Computed properties of LuCuNI (P3m1)

This crystal was built from LuCuPI (P3m1; itself made from ScCuS2 by substitution) by replacing P by N.

How was it computed?
The geometry is from PBEsol (VASP, 520 eV cutoff) under symmetry constraints. Single-point runs followed with the hybrid HSE06 (VASP). Values from the machine-learned potential PET-OMat-S+D3(BJ) follow a separate relaxation.

Computing times, on virtual CPUs of a shared server
Method | k-points | One run
PBEsol (VASP) | 8×8×4 | 34 s on 1 CPU
HSE06 (VASP) | 4×4×2 | 3.5 min on 1 CPU
PET-OMat-S+D3(BJ) | n/a | under 1 s on 1 CPU
One run is the wall time to compute the 4-atom cell from scratch, at fixed geometry with those k-points, plus any analysis of its bands, orbitals and charges, which differs between methods.

Spin-orbit coupling is left out of the properties listed below, though the crystal holds I. The formation energy's elemental references include the I2 molecule.

Where are the atoms?
The crystal is trigonal (P3m1). Its primitive cell in extended XYZ format, in Å:
4
Lattice="3.7168 0 0 -1.8584 3.2188 0 0 0 6.4655" pbc="T T T"
N 1.858 1.073 5.173
Cu 1.858 1.073 3.315
I 0 0 1.655
Lu 0 2.146 5.651

Lu has 3 N at 2.20 Å; Cu has 3 I at 2.71 and 1 N at 1.86 Å.

What does the calculation predict?
Property | Method and value
Band gap (eV) | PBEsol gives 1.19, HSE06 gives 2.30
Formation energy (eV/atom) | PBEsol gives −0.916, PET-OMat-S+D3(BJ) gives −0.944
Volume per atom (Å³) | PBEsol gives 19.34, PET-OMat-S+D3(BJ) gives 19.38
Bulk modulus (GPa) | PET-OMat-S+D3(BJ) gives 80
Harmonic-mean electron mass (m_e) | PBEsol gives 0.478
Harmonic-mean hole mass (m_e) | PBEsol gives 0.51

In PBEsol the gap is indirect; the valence edge is mainly I p and Cu d.

What is known of its stability?
At 0 K, PET-OMat-S+D3(BJ) finds no imaginary vibration in a supercell of 32 atoms.